Relaxed structures: Cd4HgS4Te

Films of Cd4HgS4Te with (100) faces were cut to different thicknesses. Each has the bulk's composition, and bare surfaces. Indices refer to the conventional cell of the ordered crystal (Imm2). On the tetragonal axes of the simpler crystal in which Cd and Hg aren't told apart, (100) is of the type {100}. The in-plane lattice was held at the bulk's, and all atoms relaxed.

The (100) surface of Cd4HgS4Te (Imm2), 4.2 Å film, relaxed in HSE06:
20
Lattice="4.2776 0 0 0 29.9053 0 0 0 15.1192" pbc="T T F"
Te 0 22.387 5.679
S 0 10.063 6.349
S 0 4.441 6.545
S 0 28.028 6.507
S 0 16.217 6.628
Cd 2.139 21.142 6.857
Cd 2.139 3.352 7.198
Cd 2.139 9.183 7.304
Cd 2.139 15.172 7.324
Hg 2.139 27.018 7.322
Cd 0 0.219 7.796
Hg 0 12.065 7.797
Cd 0 24.136 7.815
Cd 0 18.304 7.921
Cd 0 6.189 8.262
S 2.139 1.265 8.491
S 2.139 13.076 8.613
S 2.139 19.394 8.574
S 2.139 25.016 8.77
Te 2.139 7.434 9.44

The (100) surface of Cd4HgS4Te (Imm2), 4.2 Å film, relaxed in PBEsol:
20
Lattice="4.2385 0 0 0 29.5469 0 0 0 15.1192" pbc="T T F"
Te 0 22.03 5.796
S 0 9.963 6.317
S 0 4.322 6.384
S 0 16.083 6.544
S 0 27.751 6.537
Cd 2.119 20.833 7.027
Cd 2.119 3.289 7.143
Cd 2.119 9.079 7.278
Cd 2.119 15.039 7.263
Hg 2.119 26.733 7.364
Hg 0 11.96 7.755
Cd 0 23.852 7.841
Cd 0 0.266 7.856
Cd 0 18.062 7.976
Cd 0 6.06 8.092
S 2.119 1.309 8.575
S 2.119 12.977 8.582
S 2.119 19.096 8.735
S 2.119 24.736 8.802
Te 2.119 7.256 9.323

The (100) surface of Cd4HgS4Te (Imm2), 4.2 Å film, relaxed in r2SCAN:
20
Lattice="4.2836 0 0 0 29.7458 0 0 0 15.1192" pbc="T T F"
Te 0 22.295 5.68
S 0 9.987 6.283
S 0 4.432 6.529
S 0 27.842 6.493
S 0 16.12 6.644
Cd 2.142 21.066 6.881
Cd 2.142 3.353 7.204
Cd 2.142 9.143 7.277
Hg 2.142 26.845 7.348
Cd 2.142 15.081 7.352
Cd 0 0.208 7.767
Hg 0 11.972 7.771
Cd 0 24.016 7.842
Cd 0 18.225 7.915
Cd 0 6.193 8.238
S 2.142 1.248 8.475
S 2.142 12.969 8.626
S 2.142 19.305 8.59
S 2.142 24.86 8.836
Te 2.142 7.422 9.439

The (100) surface of Cd4HgS4Te (Imm2), 6.4 Å film, relaxed in HSE06:
30
Lattice="4.2776 0 0 0 29.9053 0 0 0 17.2384" pbc="T T F"
Te 0 22.45 6.111
S 0 10.703 6.352
S 0 16.375 6.427
S 0 28.338 6.426
S 0 4.212 6.454
Cd 2.139 9.519 6.772
Cd 2.139 3.047 6.889
Cd 2.139 15.212 6.873
Cd 2.139 20.944 6.878
Hg 2.139 27.186 6.925
S 2.139 1.206 8.619
Cd 0 5.567 8.619
Te 2.139 7.412 8.619
Hg 0 11.887 8.619
S 2.139 13.39 8.619
Cd 0 17.683 8.619
S 2.139 19.141 8.619
Cd 0 23.801 8.619
S 2.139 25.289 8.619
Cd 0 29.664 8.619
Cd 2.139 3.047 10.349
Hg 2.139 27.186 10.313
Cd 2.139 15.212 10.365
Cd 2.139 20.944 10.361
Cd 2.139 9.519 10.467
S 0 4.212 10.784
S 0 16.375 10.811
S 0 28.338 10.812
S 0 10.703 10.886
Te 0 22.45 11.128

The (100) surface of Cd4HgS4Te (Imm2), 6.4 Å film, relaxed in PBEsol:
30
Lattice="4.2385 0 0 0 29.5469 0 0 0 17.2384" pbc="T T F"
Te 0 22.191 6.118
S 0 10.583 6.34
S 0 4.177 6.446
S 0 16.189 6.424
S 0 28.018 6.422
Cd 2.119 9.415 6.82
Cd 2.119 3.028 6.94
Cd 2.119 15.043 6.928
Cd 2.119 20.71 6.93
Hg 2.119 26.873 6.972
S 2.119 1.173 8.619
Cd 0 5.473 8.619
Te 2.119 7.303 8.619
Hg 0 11.696 8.619
S 2.119 13.201 8.619
Cd 0 17.447 8.619
S 2.119 18.89 8.619
Cd 0 23.485 8.619
S 2.119 24.957 8.619
Cd 0 29.287 8.619
Cd 2.119 3.028 10.299
Cd 2.119 15.043 10.31
Cd 2.119 20.71 10.308
Hg 2.119 26.873 10.267
Cd 2.119 9.415 10.419
S 0 4.177 10.793
S 0 16.189 10.814
S 0 28.018 10.816
S 0 10.583 10.899
Te 0 22.191 11.121

The (100) surface of Cd4HgS4Te (Imm2), 6.4 Å film, relaxed in r2SCAN:
30
Lattice="4.2836 0 0 0 29.7458 0 0 0 17.2384" pbc="T T F"
Te 0 22.331 6.1
S 0 10.662 6.322
S 0 4.191 6.444
S 0 16.29 6.414
S 0 28.2 6.409
Cd 2.142 9.493 6.786
Cd 2.142 3.036 6.907
Cd 2.142 15.138 6.89
Cd 2.142 20.839 6.895
Hg 2.142 27.05 6.94
S 2.142 1.181 8.619
Cd 0 5.527 8.619
Te 2.142 7.374 8.619
Hg 0 11.784 8.619
S 2.142 13.304 8.619
Cd 0 17.57 8.619
S 2.142 19.021 8.619
Cd 0 23.652 8.619
S 2.142 25.132 8.619
Cd 0 29.488 8.619
Cd 2.142 3.036 10.331
Cd 2.142 15.138 10.348
Cd 2.142 20.839 10.343
Hg 2.142 27.05 10.298
Cd 2.142 9.493 10.452
S 0 4.191 10.794
S 0 16.29 10.824
S 0 28.2 10.829
S 0 10.662 10.917
Te 0 22.331 11.138
